Relaxed structures: MgInGaO4

In MgInGaO4, every In atom was replaced by Al or Sc. Each began in the structure of MgInGaO4, and the atoms and the lattice relaxed within its symmetry.

MgInGaO4 (Imma), relaxed in PBEsol (VASP):
{"group": "Imma", "cell": {"a": 6.058, "b": 6.2, "c": 8.677}, "sites": [["Ga", "4c", 0.25, 0.25, 0.25], ["In", "4a", 0, 0, 0], ["Mg", "4e", 0, 0.25, 0.6214], ["O", "8h", 0, 0.0264, 0.2497], ["O", "8i", 0.2441, 0.25, 0.0199]]}

MgScGaO4 (Imma), relaxed in LDA (CP2K):
{"group": "Imma", "cell": {"a": 5.965, "b": 6.079, "c": 8.467}, "sites": [["Ga", "4c", 0.25, 0.25, 0.25], ["Mg", "4e", 0, 0.25, 0.8787], ["O", "8h", 0, 0.0273, 0.2533], ["O", "8i", 0.2324, 0.25, 0.4863], ["Sc", "4b", 0, 0, 0.5]]}
